Relaxed structures: NaPbSeI

In NaPbSeI, every Na atom was replaced by Li, K or Ag. Each began in the structure of NaPbSeI, and the atoms and the lattice relaxed within its symmetry.

NaPbSeI (R3m), relaxed in PBEsol (VASP):
{"group": "R3m", "cell": {"a": 4.35, "c": 22.574}, "sites": [["I", "3a", 0, 0, 0.2464], ["Na", "3a", 0, 0, 0.0005], ["Pb", "3a", 0, 0, 0.4771], ["Se", "3a", 0, 0, 0.743]]}

NaPbSeI (R3m), relaxed in rMS-RPBEl (VASP):
{"group": "R3m", "cell": {"a": 4.46, "c": 23.287}, "sites": [["I", "3a", 0, 0, 0.2459], ["Na", "3a", 0, 0, 0.9999], ["Pb", "3a", 0, 0, 0.476], ["Se", "3a", 0, 0, 0.7451]]}

LiPbSeI (R3m), relaxed in PBEsol (VASP):
{"group": "R3m", "cell": {"a": 4.224, "c": 21.408}, "sites": [["I", "3a", 0, 0, 0.2547], ["Li", "3a", 0, 0, 0.0007], ["Pb", "3a", 0, 0, 0.4765], ["Se", "3a", 0, 0, 0.7349]]}

LiPbSeI (R3m), relaxed in rMS-RPBEl (VASP):
{"group": "R3m", "cell": {"a": 4.325, "c": 22.146}, "sites": [["I", "3a", 0, 0, 0.2551], ["Li", "3a", 0, 0, 0.9983], ["Pb", "3a", 0, 0, 0.4754], ["Se", "3a", 0, 0, 0.7381]]}

KPbSeI (R3m), relaxed in PBEsol (VASP):
{"group": "R3m", "cell": {"a": 4.451, "c": 24.299}, "sites": [["I", "3a", 0, 0, 0.2379], ["K", "3a", 0, 0, 0.0001], ["Pb", "3a", 0, 0, 0.4778], ["Se", "3a", 0, 0, 0.7511]]}

KPbSeI (R3m), relaxed in rMS-RPBEl (VASP):
{"group": "R3m", "cell": {"a": 4.594, "c": 25.181}, "sites": [["I", "3a", 0, 0, 0.7632], ["K", "3a", 0, 0, 0.0003], ["Pb", "3a", 0, 0, 0.5232], ["Se", "3a", 0, 0, 0.2464]]}

AgPbSeI (R3m), relaxed in PBEsol (VASP):
{"group": "R3m", "cell": {"a": 4.299, "c": 20.848}, "sites": [["Ag", "3a", 0, 0, 0.006], ["I", "3a", 0, 0, 0.2515], ["Pb", "3a", 0, 0, 0.4765], ["Se", "3a", 0, 0, 0.7329]]}

AgPbSeI (R3m), held on the lattice of NaPbSeI, relaxed in r2SCAN (VASP):
{"group": "R3m", "cell": {"a": 4.392, "c": 22.842}, "sites": [["Ag", "3a", 0, 0, 0.9981], ["I", "3a", 0, 0, 0.2559], ["Pb", "3a", 0, 0, 0.4735], ["Se", "3a", 0, 0, 0.7394]]}

AgPbSeI (R3m), held on the lattice of NaPbSeI, relaxed in PBEsol (VASP):
{"group": "R3m", "cell": {"a": 4.35, "c": 22.574}, "sites": [["Ag", "3a", 0, 0, 0.998], ["I", "3a", 0, 0, 0.2579], ["Pb", "3a", 0, 0, 0.4735], ["Se", "3a", 0, 0, 0.7375]]}

AgPbSeI (R3m), held on the lattice of NaPbSeI, relaxed in rMS-RPBEl (VASP):
{"group": "R3m", "cell": {"a": 4.458, "c": 23.316}, "sites": [["Ag", "3a", 0, 0, 0.9905], ["I", "3a", 0, 0, 0.2619], ["Pb", "3a", 0, 0, 0.4716], ["Se", "3a", 0, 0, 0.7429]]}
